Relaxed structures: Al2TiO5

In Al2TiO5, every Ti atom was replaced by Ge or Sn. Each began in the structure of Al2TiO5, and the atoms and the lattice relaxed within its symmetry.

Al2SnO5 (Cmcm), unstable to distortion according to a learned potential, relaxed in r2SCAN:
{"group": "Cmcm", "cell": {"a": 3.637, "b": 9.571, "c": 10.057}, "sites": [["Al", "8f", 0, 0.1361, 0.5528], ["O", "4c", 0, 0.2226, 0.75], ["O", "8f", 0, 0.0435, 0.1097], ["O", "8f", 0, 0.3102, 0.0659], ["Sn", "4c", 0, 0.1867, 0.25]]}

Al2SnO5 (Cmcm), held on the lattice of Al2TiO5, relaxed in r2SCAN:
{"group": "Cmcm", "cell": {"a": 3.592, "b": 9.347, "c": 9.671}, "sites": [["Al", "8f", 0, 0.1357, 0.555], ["O", "4c", 0, 0.2155, 0.75], ["O", "8f", 0, 0.0445, 0.1115], ["O", "8f", 0, 0.3144, 0.0631], ["Sn", "4c", 0, 0.1924, 0.25]]}

Al2SnO5 (Cmcm), held on the lattice of Al2TiO5, relaxed in PBEsol:
{"group": "Cmcm", "cell": {"a": 3.604, "b": 9.36, "c": 9.641}, "sites": [["Al", "8f", 0, 0.1361, 0.5554], ["O", "4c", 0, 0.2141, 0.75], ["O", "8f", 0, 0.0445, 0.1113], ["O", "8f", 0, 0.3145, 0.0626], ["Sn", "4c", 0, 0.1925, 0.25]]}
